HfNbAlC (P-6m2)

This crystal was derived from HfNbAlC (P-3m1; itself made from TiNbAlC by substitution) by rearranging the Nb and Hf atoms into a pattern of space group P-6m2.

How was it computed?
PBE: plane-wave DFT, gave the structure
MACE-MPA-0: machine-learned potential, relaxed for itself

Computing times, on virtual CPUs of a shared Intel Xeon (Granite Rapids) server
Method | k-points | One run
PBE | 12×12×1 | 2.3 min on 1 CPU
r2SCAN+SOC | 12×12×1 | 8.7 min on 2 CPUs
MACE-MPA-0 | n/a | under 1 s on 1 CPU
One run is the wall time to compute the 16-atom cell from scratch, at fixed geometry with those k-points, plus any analysis of its bands, orbitals and charges, which differs between methods.

The density of states is a broadened average over interpolated bands, and can be 20% or more from the value at the Fermi level itself. The formation energy's elemental references include diamond-cubic C.

Where are the atoms?
The crystal is hexagonal (P-6m2). Its primitive cell in extended XYZ format, in Å:
16
Lattice="1.5884 -2.7512 0 1.5884 2.7512 0 0 0 28.5015" pbc="T T T"
C 0 0 7.021
C 0 0 21.478
C 0 0 0.105
C 0 0 14.149
Al 1.588 -0.917 10.689
Al 1.588 -0.917 24.938
Al 1.588 0.917 3.563
Al 1.588 0.917 17.813
Nb 1.588 -0.917 5.791
Nb 1.588 0.917 22.706
Nb 1.588 0.917 12.921
Nb 1.588 -0.917 1.335
Hf 1.588 -0.917 20.181
Hf 1.588 0.917 8.322
Hf 1.588 0.917 27.305
Hf 1.588 -0.917 15.446

What does the calculation predict?
Formation energy (eV/atom): PBE gives −0.660, MACE-MPA-0 gives −0.624
Volume per atom (Å³): PBE gives 15.57, MACE-MPA-0 gives 15.77
Bulk modulus (GPa): MACE-MPA-0 gives 150
Density of states within 0.4 eV of E_F (states/eV per atom): PBE gives 0.32

It has no band gap in PBE, and the states at the Fermi level are mainly Hf d and Nb d.

What is known of its stability?
At 0 K, MACE-MPA-0 finds no imaginary vibration in a supercell of 64 atoms.